Computed properties of NaLi3InVO6 (P1)

NaLi3InVO6 was modelled from Li4InVO6 (Cm; itself made from Li2GeO3 by substitution) by replacing 25% of the Li by Na in an ordered pattern.

The geometry is from PBEsol (VASP, 520 eV cutoff). Values from local-orbital PBE+U (SIESTA; U = 2.5 eV on V 3d) and the machine-learned potential PET-OMAD-S+D3(BJ) follow a separate relaxation.

Computing times, on virtual CPUs of a shared server
Method | k-points | One run
PBEsol (VASP) | 5×5×5 | not given
PBE+U (SIESTA) | 5×5×5 | 1.8 min on 4 CPUs
PET-OMAD-S+D3(BJ) | n/a | under 1 s on 1 CPU
One run is the wall time to compute the 12-atom cell from scratch, at fixed geometry with those k-points, plus any analysis of its bands, orbitals and charges, which differs between methods.

data_NaLi3InVO6
_symmetry_space_group_name_H-M 'P1'
_symmetry_Int_Tables_number 1
_cell_length_a 4.99
_cell_length_b 5.716
_cell_length_c 5.836
_cell_angle_alpha 61.48
_cell_angle_beta 89.71
_cell_angle_gamma 89.35
loop_
_atom_site_label
_atom_site_fract_x
_atom_site_fract_y
_atom_site_fract_z
Na1 0.5192 0.1532 0.3692
Li1 0.9988 0.8242 0.6495
Li2 0.9969 0.4945 0.3461
Li3 0.4822 0.5129 0.6472
O1 0.584 0.138 0.9542
O2 0.1067 0.5081 0.6457
O3 0.0381 0.1594 0.3459
O4 0.1379 0.8297 0.9967
O5 0.6049 0.7686 0.7598
O6 0.5979 0.5829 0.2959
V1 0.4873 0.8227 0.0031
In1 0.0101 0.2058 0.9867

Property | PBEsol | PBE+U | PET-OMAD-S+D3(BJ)
Band gap (eV) | 2.73 | 2.79 | n/a
Formation energy (eV/atom) | −2.074 | n/a | n/a
Volume per atom (Å³) | 12.19 | 12.90 | 11.70
Bulk modulus (GPa) | n/a | n/a | 62

In PBEsol the gap is nearly direct; the valence edge is mainly O p; the conduction edge is mainly V d.

At 0 K, PET-OMAD-S+D3(BJ) finds no imaginary vibration in a supercell of 24 atoms. Its PBEsol energy of mixing from Li4InVO6 and Na4InVO6 in the Cm structure is −12 meV/atom.